HfTa2WC4 (Cm)

This crystal was modelled from HfNb2WC4 (Cm; itself made from NbC by substitution) by replacing Nb by Ta.

Method
Our DFT code relaxed the cell in r2SCAN, with our DFT code's soft PAW datasets, plane waves to 500 eV, Gaussian smearing of 0.1 eV. A copy was also relaxed with the hybrid HSE06 (our DFT code), the machine-learned potential PET-OMat-S and vdW-DF2 (VASP).

Computing times, on virtual CPUs of a shared AMD EPYC server
Method | k-points | One run
r2SCAN (our DFT code) | 13×13×8 | 2.4 min on 2 CPUs
vdW-DF2 (VASP) | 13×13×8 | not given
r2SCAN+SOC (our DFT code) | 13×13×8 | 2.6 min on 4 CPUs
HSE06 (our DFT code) | 11×11×7 | 2.3 min on 8 CPUs
PET-OMat-S | n/a | under 1 s on 1 CPU
One run is the wall time to compute the 8-atom cell from scratch, at fixed geometry with those k-points, plus any analysis of its bands, orbitals and charges, which differs between methods.

The formation energy's elemental references include diamond-cubic C. HSE06 tends to make a metal's bands too wide and its moments too large, so a GGA is often nearer to measurement. vdW-DF2 is the second nonlocal van der Waals functional, made for molecules. The density of states is a broadened average over interpolated bands, and can be 20% or more from the value at the Fermi level itself.

Properties
Property | r2SCAN | HSE06 | PET-OMat-S | vdW-DF2
Formation energy (eV/atom) | −0.640 | −0.608 | −0.552 | −0.510
Volume per atom (Å³) | 11.19 | 11.09 | 11.30 | 11.93
Bulk modulus (GPa) | 323 | n/a | 298 | n/a
Density of states within 0.4 eV of E_F (states/eV per atom) | 0.31 | 0.26 | n/a | 0.35
Shear modulus (GPa) | 216 | n/a | 179 | n/a
Debye temperature from elasticity (K) | 572 | n/a | 523 | n/a

It has no band gap in r2SCAN, and the states at the Fermi level are mainly W d, Ta d and C p. It has none in HSE06 either.

Stability
At 0 K, PBEsol in our DFT code finds no imaginary vibration at the zone centre, though PET-OMat-S finds it unstable, with imaginary vibration in a supercell of 64 atoms (down to 82i cm⁻¹).

Structure
The crystal is monoclinic, Cm (No. 8), with a = 10.480 Å, b = 3.161 Å, c = 5.490 Å, β = 100.1°. Its sites are C 2a (0.1240, 0, 0.370), 2a (0.8786, 0, 0.622), 2a (0.6208, 0, 0.880), 2a (0.3766, 0, 0.129); Ta 2a (0.7482, 0, 0.250), 2a (0.5006, 0, 0.495); Hf 2a (0.2506, 0, 0.752); W 2a (0.0006, 0, 0.002).